Relaxed structures: Nb3VN4

Films of Nb3VN4 with (11-20) faces were cut to different thicknesses. Each has the bulk's composition, and bare surfaces. Indices refer to the conventional cell of the ordered crystal (P3m1). The in-plane lattice was held at the bulk's, and all atoms relaxed.

Nb3VN4 (P3m1), relaxed in r2SCAN:
{"group": "P3m1", "cell": {"a": 3.139, "c": 11.688}, "sites": [["N", "1b", "1/3", "2/3", 0.1628], ["N", "1b", "1/3", "2/3", 0.6827], ["N", "1c", "2/3", "1/3", 0.4239], ["N", "1c", "2/3", "1/3", 0.9496], ["Nb", "1b", "1/3", "2/3", 0.5151], ["Nb", "1c", "2/3", "1/3", 0.2556], ["Nb", "1c", "2/3", "1/3", 0.7757], ["V", "1b", "1/3", "2/3", 0.0046]]}

Nb3VN4 (P3m1), relaxed in PBEsol:
{"group": "P3m1", "cell": {"a": 3.116, "c": 11.639}, "sites": [["N", "1b", "1/3", "2/3", 0.1636], ["N", "1b", "1/3", "2/3", 0.6836], ["N", "1c", "2/3", "1/3", 0.4243], ["N", "1c", "2/3", "1/3", 0.9477], ["Nb", "1b", "1/3", "2/3", 0.5151], ["Nb", "1c", "2/3", "1/3", 0.2556], ["Nb", "1c", "2/3", "1/3", 0.7747], ["V", "1b", "1/3", "2/3", 0.0054]]}

The (11-20) surface of Nb3VN4 (P3m1), 4.7 Å film, relaxed in r2SCAN:
24
Lattice="11.6862 0 0 0 5.4368 0 0 0 16.1158" pbc="T T F"
N 3.511 0.903 6.372
N 6.781 4.794 6.38
N 9.61 0.897 6.463
N 0.807 4.662 6.533
Nb 5.484 0.826 6.703
Nb 2.771 4.531 6.8
Nb 8.701 4.589 6.777
V 11.394 0.662 6.898
Nb 2.704 1.701 8.058
Nb 8.668 1.75 8.058
N 0.674 1.889 8.058
N 6.627 1.928 8.058
N 3.983 3.207 8.058
N 9.877 3.311 8.058
V 0.055 3.794 8.058
Nb 5.906 3.934 8.058
V 11.394 0.662 9.217
Nb 2.771 4.531 9.316
Nb 8.701 4.589 9.339
Nb 5.484 0.826 9.413
N 0.807 4.662 9.583
N 3.511 0.903 9.744
N 9.61 0.897 9.653
N 6.781 4.794 9.735

The (11-20) surface of Nb3VN4 (P3m1), 4.7 Å film, relaxed in PBEsol:
24
Lattice="11.6393 0 0 0 5.3972 0 0 0 16.1158" pbc="T T F"
N 3.507 0.891 6.373
N 6.739 4.753 6.392
N 9.574 0.897 6.464
N 0.795 4.619 6.537
Nb 5.457 0.829 6.709
Nb 2.753 4.491 6.798
Nb 8.663 4.561 6.777
V 11.347 0.664 6.902
Nb 2.694 1.694 8.058
Nb 8.633 1.755 8.058
N 0.668 1.865 8.058
N 6.593 1.896 8.058
N 3.967 3.214 8.058
N 9.846 3.325 8.058
V 0.084 3.737 8.058
Nb 5.911 3.869 8.058
V 11.347 0.664 9.213
Nb 2.753 4.491 9.318
Nb 8.663 4.561 9.339
Nb 5.457 0.829 9.407
N 0.795 4.619 9.579
N 3.507 0.891 9.743
N 9.574 0.897 9.652
N 6.739 4.753 9.724

The (11-20) surface of Nb3VN4 (P3m1), 6.2 Å film, relaxed in r2SCAN:
32
Lattice="11.6862 0 0 0 5.4368 0 0 0 17.6736" pbc="T T F"
N 3.564 0.874 6.335
N 6.588 4.56 6.336
N 9.627 0.863 6.433
N 0.574 4.618 6.531
Nb 5.521 0.694 6.708
Nb 2.534 4.721 6.738
Nb 8.536 4.709 6.75
V 11.387 0.674 6.967
N 6.792 1.83 7.69
N 0.826 1.874 7.824
N 3.851 3.626 7.752
N 9.809 3.597 7.823
Nb 2.873 1.819 8.193
Nb 8.788 1.809 8.176
V 0.028 3.601 8.242
Nb 5.882 3.625 8.216
V 0.028 0.882 9.432
Nb 5.882 0.907 9.457
Nb 2.873 4.537 9.481
Nb 8.788 4.527 9.498
N 3.851 0.907 9.922
N 9.809 0.879 9.851
N 0.826 4.593 9.85
N 6.792 4.549 9.984
V 11.387 3.392 10.707
Nb 2.534 2.002 10.935
Nb 8.536 1.991 10.923
Nb 5.521 3.412 10.966
N 0.574 1.9 11.143
N 9.627 3.581 11.24
N 6.588 1.842 11.338
N 3.564 3.593 11.338

The (11-20) surface of Nb3VN4 (P3m1), 6.2 Å film, relaxed in PBEsol:
32
Lattice="11.6393 0 0 0 5.3972 0 0 0 17.6736" pbc="T T F"
N 3.543 0.883 6.344
N 6.551 4.502 6.346
N 9.586 0.877 6.432
N 0.57 4.562 6.544
Nb 5.489 0.672 6.721
Nb 2.518 4.689 6.75
Nb 8.488 4.699 6.764
V 11.332 0.656 6.981
N 6.773 1.786 7.692
N 0.827 1.84 7.829
N 3.841 3.621 7.766
N 9.776 3.609 7.816
Nb 2.867 1.815 8.181
Nb 8.768 1.824 8.172
V 0.028 3.56 8.234
Nb 5.872 3.579 8.21
V 0.028 0.861 9.44
Nb 5.872 0.88 9.464
Nb 2.867 4.514 9.493
Nb 8.768 4.523 9.502
N 0.827 4.539 9.844
N 3.841 0.923 9.908
N 9.776 0.911 9.858
N 6.773 4.485 9.982
V 11.332 3.355 10.693
Nb 2.518 1.99 10.924
Nb 8.488 2.001 10.909
Nb 5.489 3.37 10.953
N 0.57 1.864 11.129
N 9.586 3.576 11.241
N 6.551 1.803 11.328
N 3.543 3.582 11.329

The (11-20) surface of Nb3VN4 (P3m1), 7.8 Å film, relaxed in r2SCAN:
40
Lattice="11.6862 0 0 0 5.4368 0 0 0 19.2315" pbc="T T F"
N 6.739 4.632 6.106
N 3.638 0.892 6.434
N 0.685 4.618 6.355
N 9.699 0.891 6.501
Nb 5.606 0.735 6.576
Nb 2.597 4.697 6.765
Nb 8.603 4.716 6.752
V 11.459 0.661 6.925
N 6.659 1.929 7.784
Nb 5.76 3.778 7.809
N 0.682 1.935 7.931
N 3.778 3.539 7.923
N 9.752 3.56 7.949
V 11.619 3.742 7.967
Nb 8.667 1.756 8.14
Nb 2.697 1.754 8.158
V 0.254 0.81 9.616
N 9.789 0.83 9.616
N 3.873 0.862 9.616
Nb 6.17 0.862 9.616
N 6.39 4.272 9.616
N 0.51 4.363 9.616
Nb 2.642 4.541 9.616
Nb 8.566 4.527 9.616
Nb 2.697 1.754 11.073
Nb 8.667 1.756 11.091
N 0.682 1.935 11.3
N 3.778 3.539 11.309
N 9.752 3.56 11.283
V 11.619 3.742 11.264
N 6.659 1.929 11.448
Nb 5.76 3.778 11.423
V 11.459 0.661 12.307
Nb 2.597 4.697 12.467
Nb 8.603 4.716 12.479
Nb 5.606 0.735 12.656
N 9.699 0.891 12.73
N 3.638 0.892 12.798
N 0.685 4.618 12.877
N 6.739 4.632 13.126

The (11-20) surface of Nb3VN4 (P3m1), 7.8 Å film, relaxed in PBEsol:
40
Lattice="11.6393 0 0 0 5.3972 0 0 0 19.2315" pbc="T T F"
N 6.689 4.592 6.154
N 3.622 0.876 6.449
N 0.637 4.583 6.421
N 9.647 0.887 6.516
Nb 5.578 0.748 6.616
Nb 2.56 4.653 6.765
Nb 8.561 4.663 6.75
V 11.408 0.697 6.948
N 6.646 1.891 7.84
Nb 5.738 3.721 7.84
N 3.757 3.537 7.946
N 0.693 1.921 8.006
N 9.712 3.55 7.987
V 11.573 3.687 8.014
Nb 2.704 1.743 8.142
Nb 8.642 1.751 8.134
V 0.16 0.815 9.616
Nb 6.07 0.836 9.616
N 9.776 0.831 9.616
N 3.896 0.886 9.616
N 6.451 4.217 9.616
N 0.598 4.344 9.616
Nb 2.681 4.521 9.616
Nb 8.567 4.493 9.616
Nb 2.704 1.743 11.09
Nb 8.642 1.751 11.097
N 0.693 1.921 11.226
N 9.712 3.55 11.245
V 11.573 3.687 11.217
N 3.757 3.537 11.285
N 6.646 1.891 11.391
Nb 5.738 3.721 11.392
V 11.408 0.697 12.283
Nb 2.56 4.653 12.466
Nb 8.561 4.663 12.481
Nb 5.578 0.748 12.615
N 9.647 0.887 12.716
N 3.622 0.876 12.783
N 0.637 4.583 12.81
N 6.689 4.592 13.077
